Relaxed structures: In2HfBr2I4

Biaxial strain was applied to In2HfBr2I4 in the (100) plane. Positive strain is tensile. Indices refer to the conventional cell of the ordered crystal (C2/m). The atoms and the rest of the lattice relaxed, so that the only stress is the imposed one.

In2HfBr2I4 (C2/m), -3% biaxial strain in the (100) plane, relaxed in HSE06 (VASP):
{"group": "C2/m", "cell": {"a": 13.573, "b": 7.908, "c": 7.911, "beta": 124.66}, "sites": [["Br", "4i", 0.2221, 0, 0.3049], ["Hf", "2a", 0, 0, 0], ["I", "8j", 0.0495, 0.2515, 0.8017], ["In", "4i", 0.2452, 0, 0.7678]]}

In2HfBr2I4 (C2/m), -3% biaxial strain in the (100) plane, relaxed in PBEsol (VASP):
{"group": "C2/m", "cell": {"a": 13.06, "b": 7.638, "c": 7.67, "beta": 125.81}, "sites": [["Br", "4i", 0.2355, 0, 0.318], ["Hf", "2a", 0, 0, 0], ["I", "8j", 0.048, 0.2565, 0.7937], ["In", "4i", 0.2432, 0, 0.7545]]}

In2HfBr2I4 (C2/m), -3% biaxial strain in the (100) plane, relaxed in r2SCAN (VASP):
{"group": "C2/m", "cell": {"a": 13.374, "b": 7.838, "c": 7.853, "beta": 125.5}, "sites": [["Br", "4i", 0.2296, 0, 0.3095], ["Hf", "2a", 0, 0, 0], ["I", "8j", 0.0472, 0.2533, 0.7966], ["In", "4i", 0.244, 0, 0.7604]]}

In2HfBr2I4 (C2/m), -1.5% biaxial strain in the (100) plane, relaxed in HSE06 (VASP):
{"group": "C2/m", "cell": {"a": 13.568, "b": 8.03, "c": 8.033, "beta": 125.75}, "sites": [["Br", "4i", 0.2247, 0, 0.3077], ["Hf", "2a", 0, 0, 0], ["I", "8j", 0.049, 0.2489, 0.8049], ["In", "4i", 0.2428, 0, 0.7673]]}

In2HfBr2I4 (C2/m), -1.5% biaxial strain in the (100) plane, relaxed in PBEsol (VASP):
{"group": "C2/m", "cell": {"a": 13.006, "b": 7.756, "c": 7.788, "beta": 126.76}, "sites": [["Br", "4i", 0.2388, 0, 0.1573], ["Hf", "2a", 0, 0, 0], ["I", "8j", 0.0474, 0.2543, 0.2984], ["In", "4i", 0.2412, 0, 0.7306]]}

In2HfBr2I4 (C2/m), -1.5% biaxial strain in the (100) plane, relaxed in r2SCAN (VASP):
{"group": "C2/m", "cell": {"a": 13.341, "b": 7.959, "c": 7.974, "beta": 126.55}, "sites": [["Br", "4i", 0.2329, 0, 0.3116], ["Hf", "2a", 0, 0, 0], ["I", "8j", 0.0464, 0.2509, 0.7989], ["In", "4i", 0.2421, 0, 0.7588]]}

In2HfBr2I4 (C2/m), +1.5% biaxial strain in the (100) plane, relaxed in HSE06 (VASP):
{"group": "C2/m", "cell": {"a": 13.536, "b": 8.274, "c": 8.277, "beta": 127.43}, "sites": [["Br", "4i", 0.2298, 0, 0.3086], ["Hf", "2a", 0, 0, 0], ["I", "8j", 0.0475, 0.2433, 0.809], ["In", "4i", 0.2417, 0, 0.775]]}

In2HfBr2I4 (C2/m), +1.5% biaxial strain in the (100) plane, relaxed in PBEsol (VASP):
{"group": "C2/m", "cell": {"a": 12.92, "b": 7.992, "c": 8.025, "beta": 128.4}, "sites": [["Br", "4i", 0.2448, 0, 0.1671], ["Hf", "2a", 0, 0, 0], ["I", "8j", 0.0463, 0.2492, 0.2915], ["In", "4i", 0.2406, 0, 0.7276]]}

In2HfBr2I4 (C2/m), +1.5% biaxial strain in the (100) plane, relaxed in r2SCAN (VASP):
{"group": "C2/m", "cell": {"a": 13.254, "b": 8.202, "c": 8.217, "beta": 127.99}, "sites": [["Br", "4i", 0.2384, 0, 0.3106], ["Hf", "2a", 0, 0, 0], ["I", "8j", 0.0444, 0.2459, 0.8023], ["In", "4i", 0.2433, 0, 0.7685]]}

In2HfBr2I4 (C2/m), +3% biaxial strain in the (100) plane, relaxed in HSE06 (VASP):
{"group": "C2/m", "cell": {"a": 13.433, "b": 8.397, "c": 8.4, "beta": 127.58}, "sites": [["Br", "4i", 0.2323, 0, 0.3018], ["Hf", "2a", 0, 0, 0], ["I", "8j", 0.0455, 0.2405, 0.8087], ["In", "4i", 0.2456, 0, 0.7874]]}

In2HfBr2I4 (C2/m), +3% biaxial strain in the (100) plane, relaxed in PBEsol (VASP):
{"group": "C2/m", "cell": {"a": 12.864, "b": 8.11, "c": 8.143, "beta": 129.0}, "sites": [["Br", "4i", 0.2477, 0, 0.3204], ["Hf", "2a", 0, 0, 0], ["I", "8j", 0.0447, 0.2467, 0.8019], ["In", "4i", 0.2427, 0, 0.7626]]}

In2HfBr2I4 (C2/m), +3% biaxial strain in the (100) plane, relaxed in r2SCAN (VASP):
{"group": "C2/m", "cell": {"a": 13.19, "b": 8.323, "c": 8.338, "beta": 128.61}, "sites": [["Br", "4i", 0.2418, 0, 0.3069], ["Hf", "2a", 0, 0, 0], ["I", "8j", 0.042, 0.2431, 0.802], ["In", "4i", 0.2444, 0, 0.7779]]}

In2HfBr2I4 (C2/m), +3% biaxial strain in the (100) plane, other dimensions held, relaxed in HSE06 (VASP):
{"group": "C2/m", "cell": {"a": 13.735, "b": 8.397, "c": 8.4, "beta": 127.67}, "sites": [["Br", "4i", 0.2264, 0, 0.3079], ["Hf", "2a", 0, 0, 0], ["I", "8j", 0.0489, 0.2403, 0.8141], ["In", "4i", 0.2399, 0, 0.7833]]}

In2HfBr2I4 (C2/m), +3% biaxial strain in the (100) plane, other dimensions held, relaxed in PBEsol (VASP):
{"group": "C2/m", "cell": {"a": 13.094, "b": 8.11, "c": 8.144, "beta": 128.38}, "sites": [["Br", "4i", 0.2407, 0, 0.1607], ["Hf", "2a", 0, 0, 0], ["I", "8j", 0.0475, 0.2467, 0.2893], ["In", "4i", 0.2399, 0, 0.715]]}

In2HfBr2I4 (C2/m), +3% biaxial strain in the (100) plane, other dimensions held, relaxed in r2SCAN (VASP):
{"group": "C2/m", "cell": {"a": 13.449, "b": 8.323, "c": 8.339, "beta": 128.12}, "sites": [["Br", "4i", 0.235, 0, 0.3074], ["Hf", "2a", 0, 0, 0], ["I", "8j", 0.0449, 0.2431, 0.8058], ["In", "4i", 0.2419, 0, 0.7796]]}
